Ir2Co2SiGe (P4mm)

Ir2Co2SiGe was built from RuCoSi (P4/nmm) by replacing Ru by Ir, then making a 1 + 1 superlattice of Si and Ge (001) planes (on the ordered crystal's own axes).

Method
We optimised the atoms and lattice with plane-wave r2SCAN in VASP, keeping the symmetry. For comparison we relaxed it with PBEsol (VASP) and the machine-learned potential PET-OMat-S.

Computing times, on virtual CPUs of a shared Intel Xeon server
Method | k-points | One run
r2SCAN (VASP) | 11×11×7 | not given
PBEsol (VASP) | 11×11×7 | not given
MS2 (GPAW) | 11×11×7 | 6.5 min on 8 CPUs
v2-sregTM (VASP) | 11×11×7 | not given
PET-OMat-S | n/a | under 1 s on 1 CPU
PBEsol+DMFT (w2dynamics) | 10×10×6 | not given
One run is the wall time to compute the 6-atom cell from scratch, at fixed geometry with those k-points, plus any analysis of its bands, orbitals and charges, which differs between methods. DMFT's k-points and times are for primitive cells, which can have fewer atoms, and one run covers its bands and all the iterations of its loop.

r2SCAN tends to overstate a metal's moments. Optical values are for the mean permittivity over polarisations, from direct transitions, broadened by 0.1 eV or more, and lack excitons, local fields and phonons. They have a k-mesh of their own (18×18×12), which can leave them a few per cent off. Free electrons have Gaussian fillings of 0.2 eV here, and an assumed damping of 0.1 eV. In tests on known metals, the reflectance of orange or red light was typically 5 points off, but up to 30 in coloured ones such as copper and gold. Bulk Ir2Co2SiGe (1 + 1 superlattice) was computed with parallel spins. At its relaxed geometry under PBEsol, the lower of two antiparallel starts ends within 15 meV per magnetic atom, so the true order is left open. That test may not hold for r2SCAN, which finds much larger moments.

Structure
data_Ir2Co2SiGe
_symmetry_space_group_name_H-M 'P4mm'
_symmetry_Int_Tables_number 99
_cell_length_a 3.603
_cell_length_b 3.603
_cell_length_c 5.948
_cell_angle_alpha 90
_cell_angle_beta 90
_cell_angle_gamma 90
loop_
_atom_site_label
_atom_site_fract_x
_atom_site_fract_y
_atom_site_fract_z
Ge1 0.5 0.5 0.7426
Si1 0 0 0.2555
Co1 0 0.5 0.0079
Ir1 0.5 0.5 0.3367
Ir2 0 0 0.6493

Stability
At 0 K, PET-OMat-S finds no imaginary vibration in a supercell of 48 atoms.

Properties
Formation energy (eV/atom): r2SCAN gives −0.217, PBEsol gives −0.272, PET-OMat-S gives −0.241
Spin moment per atom (μB): r2SCAN gives 0.56, PBEsol gives 0.26
Volume per atom (Å³): r2SCAN gives 12.87, PBEsol gives 12.58, PET-OMat-S gives 13.08
Reflectance at 589 nm (%): r2SCAN gives 53.7, PBEsol gives 49.2

It has no band gap in r2SCAN, and the states at the Fermi level are mainly Co d and Ir d. Local-orbital LDA in the program SIESTA disagrees on the spin moment per atom, giving 0.08 μB. Dynamical mean-field theory (PBEsol+DMFT in w2dynamics; U = 7.3 eV and J = 0.88 eV on Co d) describes the paramagnet at 600 K. Such results depend on U and J. The paramagnet is a Fermi liquid. It has a mass enhancement of 1.4 and no large unscreened d moment.